Relaxed structures: ReAsF

Hydrostatic pressure was applied to ReAsF. The atoms and the lattice relaxed at each pressure.

ReAsF (P-6m2), at 0.5 GPa, relaxed in PBE+D3(BJ) (GPAW):
{"group": "P-6m2", "cell": {"a": 2.823, "c": 12.67}, "sites": [["As", "2h", "1/3", "2/3", 0.1584], ["F", "2i", "2/3", "1/3", 0.3635], ["Re", "1d", "1/3", "2/3", 0.5], ["Re", "1e", "2/3", "1/3", 0]]}

ReAsF (P-6m2), at 1 GPa, relaxed in PBE+D3(BJ) (GPAW):
{"group": "P-6m2", "cell": {"a": 2.818, "c": 12.628}, "sites": [["As", "2h", "1/3", "2/3", 0.1591], ["F", "2i", "2/3", "1/3", 0.3629], ["Re", "1d", "1/3", "2/3", 0.5], ["Re", "1e", "2/3", "1/3", 0]]}

ReAsF (P-6m2), at 1.5 GPa, relaxed in PBE+D3(BJ) (GPAW):
{"group": "P-6m2", "cell": {"a": 2.814, "c": 12.589}, "sites": [["As", "2h", "1/3", "2/3", 0.1598], ["F", "2i", "2/3", "1/3", 0.3624], ["Re", "1d", "1/3", "2/3", 0.5], ["Re", "1e", "2/3", "1/3", 0]]}
